SnPb2Ge8Si3 (Cm)

This crystal was built from Sn3Ge8Si3 (Cm; itself made from Ge by substitution) by replacing 66.7% of the Sn by Pb in an ordered pattern.

How was it computed?
GPAW relaxed the cell in PBE, with GPAW's PBE PAW data sets, plane waves to 550 eV, Gaussian smearing of 0.1 eV. A copy was also relaxed with the machine-learned potential PET-OMat-S.

Computing times, on virtual CPUs of a shared server
Method | k-points | One run
PBE (GPAW) | 8×8×3 | 3.8 min on 8 CPUs
r2SCAN (VASP) | 8×8×3 | not given
PET-OMat-S | n/a | under 1 s on 1 CPU
One run is the wall time to compute the 14-atom cell from scratch, at fixed geometry with those k-points, plus any analysis of its bands, orbitals and charges, which differs between methods.

The density of states is a broadened average over interpolated bands, and can be 20% or more from the value at the Fermi level itself. The orbitals' densities at the program's own Fermi level add up to more than the PBE density of states. Two such values in three are over 10% too low, and some by half.

Where are the atoms?
data_SnPb2Ge8Si3
_symmetry_space_group_name_H-M 'Cm'
_symmetry_Int_Tables_number 8
_cell_length_a 13.919
_cell_length_b 4.153
_cell_length_c 12.739
_cell_angle_alpha 90
_cell_angle_beta 96.2
_cell_angle_gamma 90
loop_
_atom_site_label
_atom_site_fract_x
_atom_site_fract_y
_atom_site_fract_z
Si1 0.2556 0 0.742
Si2 0.6779 0 0.4777
Si3 0.5672 0 0.3231
Ge1 0.7324 0 0.8441
Ge2 0.418 0 0.6857
Ge3 0.9611 0 0.5897
Ge4 0.1446 0 0.5761
Ge5 0.8455 0 0.4226
Ge6 0.3904 0 0.3246
Ge7 0.294 0 0.1433
Ge8 0.812 0 0.0332
Sn1 0.9971 0 0.0107
Pb1 0.5402 0 0.867
Pb2 0.1139 0 0.2102

What does the calculation predict?
Property | Method and value
Formation energy (eV/atom) | PBE gives 0.144, PET-OMat-S gives 0.150
Volume per atom (Å³) | PBE gives 26.14, PET-OMat-S gives 26.09
Bulk modulus (GPa) | PET-OMat-S gives 50
Density of states within 0.4 eV of E_F (states/eV per atom) | PBE gives 0.12

It has no band gap in PBE.

What is known of its stability?
At 0 K, PET-OMat-S finds no imaginary vibration in a supercell of 56 atoms. In PBE it is unstable against its elements.